Relaxed structures: HfMoO5

Hydrostatic pressure was applied to HfMoO5. The atoms and the lattice relaxed at each pressure.

HfMoO5 (C2), at 2 GPa, relaxed in PBEsol (VASP):
{"group": "C2", "cell": {"a": 12.834, "b": 4.838, "c": 5.53, "beta": 103.36}, "sites": [["Hf", "4c", 0.1437, 0.225, 0.5309], ["Mo", "4c", 0.1365, 0.7479, 0.024], ["O", "2a", 0, 0.9056, 0], ["O", "2b", 0, 0.0896, 0.5], ["O", "4c", 0.1078, 0.5719, 0.7388], ["O", "4c", 0.1111, 0.4681, 0.2178], ["O", "4c", 0.2056, 0.0602, 0.8946], ["O", "4c", 0.2062, 0.9293, 0.3555]]}

HfMoO5 (C2), at 4 GPa, relaxed in PBEsol (VASP):
{"group": "C2", "cell": {"a": 12.79, "b": 4.806, "c": 5.504, "beta": 103.92}, "sites": [["Hf", "4c", 0.1429, 0.2253, 0.5279], ["Mo", "4c", 0.1361, 0.7487, 0.021], ["O", "2a", 0, 0.9113, 0], ["O", "2b", 0, 0.0819, 0.5], ["O", "4c", 0.1062, 0.5749, 0.7322], ["O", "4c", 0.1097, 0.4649, 0.2115], ["O", "4c", 0.2062, 0.062, 0.8952], ["O", "4c", 0.2063, 0.9276, 0.3556]]}

HfMoO5 (C2), at 8 GPa, relaxed in PBEsol (VASP):
{"group": "C2", "cell": {"a": 12.714, "b": 4.756, "c": 5.453, "beta": 105.09}, "sites": [["Hf", "4c", 0.1413, 0.2257, 0.5206], ["Mo", "4c", 0.1352, 0.7505, 0.014], ["O", "2a", 0, 0.9212, 0], ["O", "2b", 0, 0.0704, 0.5], ["O", "4c", 0.1035, 0.5799, 0.7186], ["O", "4c", 0.1074, 0.4591, 0.1984], ["O", "4c", 0.2064, 0.9237, 0.3559], ["O", "4c", 0.2071, 0.0652, 0.896]]}
